Crystal record: NiGeO2 (P4/nmm)

This crystal was built from SnGeO2 (C2/m; itself made from SnO by substitution) by replacing Sn by Ni.

How was it computed?
We optimised the atoms and lattice with plane-wave r2SCAN+rVV10 in VASP, keeping the symmetry. For comparison we relaxed it with rev-vdW-DF2 (VASP).

Computing times, on virtual CPUs of a shared Intel Xeon server
Method | k-points | One run
r2SCAN+rVV10 (VASP) | 11×11×5 | not given
rev-vdW-DF2 (VASP) | 11×11×5 | not given
HSE06 (VASP) | 6×6×3 | not given
PBEsol+DMFT (w2dynamics) | 12×12×6 | 8.2 min on 8 CPUs
One run is the wall time to compute the 8-atom cell from scratch, at fixed geometry with those k-points, plus any analysis of its bands, orbitals and charges, which differs between methods. DMFT's k-points and times are for primitive cells, which can have fewer atoms, and one run covers its bands and all the iterations of its loop.

A machine-learned potential finds that this structure, once disturbed, distorts and gains at least 198 meV per atom. The properties listed below are for a state with no moment on Ni. The density of states is a broadened average over interpolated bands, and can be 20% or more from the value at the Fermi level itself.

Where are the atoms?
The crystal is tetragonal (P4/nmm). Its primitive cell in extended XYZ format, in Å:
8
Lattice="2.5508 -2.5508 0 2.5508 2.5508 0 -0.0001 0 7.5381" pbc="T T T"
O 2.551 -1.275 2.15
O 2.551 1.275 5.388
O 2.551 -1.275 5.388
O 2.551 1.275 2.15
Ge 3.826 0 6.419
Ge 1.275 0 1.119
Ni 3.826 0 2.577
Ni 1.275 0 4.961

What does the calculation predict?
Property | Method and value
Formation energy (eV/atom) | r2SCAN+rVV10 gives −0.969, rev-vdW-DF2 gives −0.951
Volume per atom (Å³) | r2SCAN+rVV10 gives 12.26, rev-vdW-DF2 gives 12.73
Density of states at E_F (states/eV per atom) | r2SCAN+rVV10 gives 0.09, rev-vdW-DF2 gives 0.19

It has no band gap in r2SCAN+rVV10, and the states at the Fermi level are mainly Ni d. Dynamical mean-field theory (PBEsol+DMFT in w2dynamics; U = 8.9 eV and J = 0.93 eV on Ni d; a static U of 8 eV on O p) describes the paramagnet at 600 K. Such results depend on U and J, and a gap is typically 0.6 eV off. The paramagnet is an insulator, whose states are 58% Ni d just below the gap and 26% just above. It has a gap of about 2.0 eV and unscreened d moments of up to 1.8 μB.